Relaxed structures: Ru2CoAgAl6

Hydrostatic pressure was applied to Ru2CoAgAl6. The atoms and the lattice relaxed at each pressure.

Ru2CoAgAl6 (Amm2), at 5 GPa, relaxed in r2SCAN:
{"group": "Amm2", "cell": {"a": 4.351, "b": 4.354, "c": 14.099}, "sites": [["Ag", "2b", 0.5, 0, 0.899], ["Al", "2a", 0, 0, 0.0046], ["Al", "2a", 0, 0, 0.1969], ["Al", "2a", 0, 0, 0.8038], ["Al", "2b", 0.5, 0, 0.3037], ["Al", "2b", 0.5, 0, 0.5025], ["Al", "2b", 0.5, 0, 0.6899], ["Co", "2a", 0, 0, 0.3908], ["Ru", "2a", 0, 0, 0.6033], ["Ru", "2b", 0.5, 0, 0.1054]]}

Ru2CoAgAl6 (Amm2), at 5 GPa, relaxed in PBEsol:
{"group": "Amm2", "cell": {"a": 4.35, "b": 4.353, "c": 14.042}, "sites": [["Ag", "2b", 0.5, 0, 0.899], ["Al", "2a", 0, 0, 0.0044], ["Al", "2a", 0, 0, 0.1969], ["Al", "2a", 0, 0, 0.804], ["Al", "2b", 0.5, 0, 0.3038], ["Al", "2b", 0.5, 0, 0.5023], ["Al", "2b", 0.5, 0, 0.6899], ["Co", "2a", 0, 0, 0.3911], ["Ru", "2a", 0, 0, 0.6033], ["Ru", "2b", 0.5, 0, 0.1053]]}

Ru2CoAgAl6 (Amm2), at 5 GPa, relaxed in HSE06:
{"group": "Amm2", "cell": {"a": 4.337, "b": 4.343, "c": 14.122}, "sites": [["Ag", "2b", 0.5, 0, 0.8993], ["Al", "2a", 0, 0, 0.0052], ["Al", "2a", 0, 0, 0.1964], ["Al", "2a", 0, 0, 0.8044], ["Al", "2b", 0.5, 0, 0.3043], ["Al", "2b", 0.5, 0, 0.5029], ["Al", "2b", 0.5, 0, 0.6891], ["Co", "2a", 0, 0, 0.3896], ["Ru", "2a", 0, 0, 0.6035], ["Ru", "2b", 0.5, 0, 0.1053]]}

Ru2CoAgAl6 (Amm2), at 10 GPa, relaxed in r2SCAN:
{"group": "Amm2", "cell": {"a": 4.315, "b": 4.318, "c": 13.974}, "sites": [["Ag", "2b", 0.5, 0, 0.8988], ["Al", "2a", 0, 0, 0.0042], ["Al", "2a", 0, 0, 0.1972], ["Al", "2a", 0, 0, 0.8037], ["Al", "2b", 0.5, 0, 0.3036], ["Al", "2b", 0.5, 0, 0.5023], ["Al", "2b", 0.5, 0, 0.6904], ["Co", "2a", 0, 0, 0.3911], ["Ru", "2a", 0, 0, 0.6033], ["Ru", "2b", 0.5, 0, 0.1054]]}

Ru2CoAgAl6 (Amm2), at 10 GPa, relaxed in PBEsol:
{"group": "Amm2", "cell": {"a": 4.314, "b": 4.317, "c": 13.916}, "sites": [["Ag", "2b", 0.5, 0, 0.8988], ["Al", "2a", 0, 0, 0.004], ["Al", "2a", 0, 0, 0.1972], ["Al", "2a", 0, 0, 0.8038], ["Al", "2b", 0.5, 0, 0.3037], ["Al", "2b", 0.5, 0, 0.5021], ["Al", "2b", 0.5, 0, 0.6905], ["Co", "2a", 0, 0, 0.3914], ["Ru", "2a", 0, 0, 0.6033], ["Ru", "2b", 0.5, 0, 0.1053]]}

Ru2CoAgAl6 (Amm2), at 10 GPa, relaxed in HSE06:
{"group": "Amm2", "cell": {"a": 4.302, "b": 4.308, "c": 13.99}, "sites": [["Ag", "2b", 0.5, 0, 0.8991], ["Al", "2a", 0, 0, 0.0047], ["Al", "2a", 0, 0, 0.1967], ["Al", "2a", 0, 0, 0.8043], ["Al", "2b", 0.5, 0, 0.3041], ["Al", "2b", 0.5, 0, 0.5026], ["Al", "2b", 0.5, 0, 0.6896], ["Co", "2a", 0, 0, 0.3901], ["Ru", "2a", 0, 0, 0.6034], ["Ru", "2b", 0.5, 0, 0.1053]]}

Ru2CoAgAl6 (Amm2), at 15 GPa, relaxed in r2SCAN:
{"group": "Amm2", "cell": {"a": 4.283, "b": 4.286, "c": 13.863}, "sites": [["Ag", "2b", 0.5, 0, 0.8986], ["Al", "2a", 0, 0, 0.0038], ["Al", "2a", 0, 0, 0.1975], ["Al", "2a", 0, 0, 0.8036], ["Al", "2b", 0.5, 0, 0.3035], ["Al", "2b", 0.5, 0, 0.502], ["Al", "2b", 0.5, 0, 0.6909], ["Co", "2a", 0, 0, 0.3914], ["Ru", "2a", 0, 0, 0.6032], ["Ru", "2b", 0.5, 0, 0.1053]]}

Ru2CoAgAl6 (Amm2), at 15 GPa, relaxed in PBEsol:
{"group": "Amm2", "cell": {"a": 4.281, "b": 4.284, "c": 13.804}, "sites": [["Ag", "2b", 0.5, 0, 0.8986], ["Al", "2a", 0, 0, 0.0036], ["Al", "2a", 0, 0, 0.1975], ["Al", "2a", 0, 0, 0.8037], ["Al", "2b", 0.5, 0, 0.3036], ["Al", "2b", 0.5, 0, 0.5019], ["Al", "2b", 0.5, 0, 0.6909], ["Co", "2a", 0, 0, 0.3917], ["Ru", "2a", 0, 0, 0.6032], ["Ru", "2b", 0.5, 0, 0.1052]]}

Ru2CoAgAl6 (Amm2), at 15 GPa, relaxed in HSE06:
{"group": "Amm2", "cell": {"a": 4.271, "b": 4.276, "c": 13.874}, "sites": [["Ag", "2b", 0.5, 0, 0.8988], ["Al", "2a", 0, 0, 0.0043], ["Al", "2a", 0, 0, 0.197], ["Al", "2a", 0, 0, 0.8041], ["Al", "2b", 0.5, 0, 0.304], ["Al", "2b", 0.5, 0, 0.5024], ["Al", "2b", 0.5, 0, 0.6901], ["Co", "2a", 0, 0, 0.3905], ["Ru", "2a", 0, 0, 0.6034], ["Ru", "2b", 0.5, 0, 0.1052]]}

Ru2CoAgAl6 (Amm2), at 20 GPa, relaxed in r2SCAN:
{"group": "Amm2", "cell": {"a": 4.253, "b": 4.256, "c": 13.764}, "sites": [["Ag", "2b", 0.5, 0, 0.8985], ["Al", "2a", 0, 0, 0.0035], ["Al", "2a", 0, 0, 0.1978], ["Al", "2a", 0, 0, 0.8035], ["Al", "2b", 0.5, 0, 0.3035], ["Al", "2b", 0.5, 0, 0.5018], ["Al", "2b", 0.5, 0, 0.6913], ["Co", "2a", 0, 0, 0.3917], ["Ru", "2a", 0, 0, 0.6032], ["Ru", "2b", 0.5, 0, 0.1052]]}

Ru2CoAgAl6 (Amm2), at 20 GPa, relaxed in PBEsol:
{"group": "Amm2", "cell": {"a": 4.251, "b": 4.254, "c": 13.705}, "sites": [["Ag", "2b", 0.5, 0, 0.8985], ["Al", "2a", 0, 0, 0.0034], ["Al", "2a", 0, 0, 0.1978], ["Al", "2a", 0, 0, 0.8036], ["Al", "2b", 0.5, 0, 0.3035], ["Al", "2b", 0.5, 0, 0.5017], ["Al", "2b", 0.5, 0, 0.6913], ["Co", "2a", 0, 0, 0.3919], ["Ru", "2a", 0, 0, 0.6032], ["Ru", "2b", 0.5, 0, 0.1051]]}

Ru2CoAgAl6 (Amm2), at 20 GPa, relaxed in HSE06:
{"group": "Amm2", "cell": {"a": 4.242, "b": 4.246, "c": 13.771}, "sites": [["Ag", "2b", 0.5, 0, 0.8987], ["Al", "2a", 0, 0, 0.004], ["Al", "2a", 0, 0, 0.1972], ["Al", "2a", 0, 0, 0.804], ["Al", "2b", 0.5, 0, 0.3039], ["Al", "2b", 0.5, 0, 0.5021], ["Al", "2b", 0.5, 0, 0.6906], ["Co", "2a", 0, 0, 0.3909], ["Ru", "2a", 0, 0, 0.6034], ["Ru", "2b", 0.5, 0, 0.1052]]}
